Relaxed structures: ScAs

In ScAs, a fraction x of the As atoms was replaced by P. Every composition used one cell of 8 atoms with 4 of these sites, and the atoms and the lattice relaxed.

Sc4As3P (Pm-3m), relaxed in r2SCAN (VASP):
{"group": "Pm-3m", "cell": {"a": 5.444}, "sites": [["As", "3d", 0, 0, 0.5], ["P", "1b", 0.5, 0.5, 0.5], ["Sc", "1a", 0, 0, 0], ["Sc", "3c", 0, 0.5, 0.5]]}

Sc2AsP (P4/mmm), relaxed in r2SCAN (VASP):
{"group": "P4/mmm", "cell": {"a": 3.822, "c": 5.405}, "sites": [["As", "1c", 0.5, 0.5, 0], ["P", "1b", 0, 0, 0.5], ["Sc", "1a", 0, 0, 0], ["Sc", "1d", 0.5, 0.5, 0.5]]}

Sc4AsP3 (Pm-3m), relaxed in r2SCAN (VASP):
{"group": "Pm-3m", "cell": {"a": 5.365}, "sites": [["As", "1a", 0, 0, 0], ["P", "3c", 0, 0.5, 0.5], ["Sc", "1b", 0.5, 0.5, 0.5], ["Sc", "3d", 0, 0, 0.5]]}
